Crystal record: MnFeO3 (R3)

This crystal was derived from TiFeO3 (R3c) by replacing Ti by Mn.

PBEsol: plane-wave DFT (our DFT code), gave the structure
SevenNet-0: machine-learned potential, relaxed for itself
r2SCAN: meta-GGA DFT (our DFT code), relaxed for itself

Computing times, on virtual CPUs of a shared AMD EPYC server
Method | k-points | One run
PBEsol (our DFT code) | 8×8×8 | 89 s on 1 CPU
r2SCAN (our DFT code) | 8×8×8 | 97 s on 1 CPU
MS1 (VASP) | 8×8×8 | not given
HSE06 (our DFT code) | 8×8×8 | 79 s on 12 CPUs
SevenNet-0 | n/a | under 1 s on 1 CPU
One run is the wall time to compute the 10-atom cell from scratch, at fixed geometry with those k-points, plus any analysis of its bands, orbitals and charges, which differs between methods.

A machine-learned potential finds that this structure, once disturbed, distorts and gains at least 13 meV per atom. The formation energy's elemental references include antiferromagnetic fcc Mn. Bulk MnFeO3 was computed with one antiparallel order, which can lower its symmetry. At its relaxed geometry under PBEsol, the parallel order ends about 165 meV per magnetic atom higher, and no other order was tried.

The crystal is trigonal, R3 (No. 146, hexagonal axes), with a = 4.929 Å, c = 13.504 Å. Its sites are O 9b (0.0363, 0.3514, 0.2770), 9b (0.3143, 0.3040, 0.1115); Mn 3a (0, 0, 0.2045), 3a (0, 0, 0.7088); Fe 3a (0, 0, 0.0031), 3a (0, 0, 0.5057).

Property | PBEsol | SevenNet-0 | r2SCAN
Band gap (eV) | 0.00 | n/a | 0.17
Formation energy (eV/atom) | −1.479 | n/a | −1.851
Spin moment per atom (μB) | 0.68 | n/a | 0.80
Volume per atom (Å³) | 9.47 | 10.66 | 10.03
Bulk modulus (GPa) | 142 | 116 | 196

It has no band gap in PBEsol, and the states at the Fermi level are mainly Fe d and Mn d. PBEsol+DMFT in the program w2dynamics has no result, as its Monte Carlo chains stayed in different states.

At 0 K, PBEsol finds no imaginary vibration at the zone centre.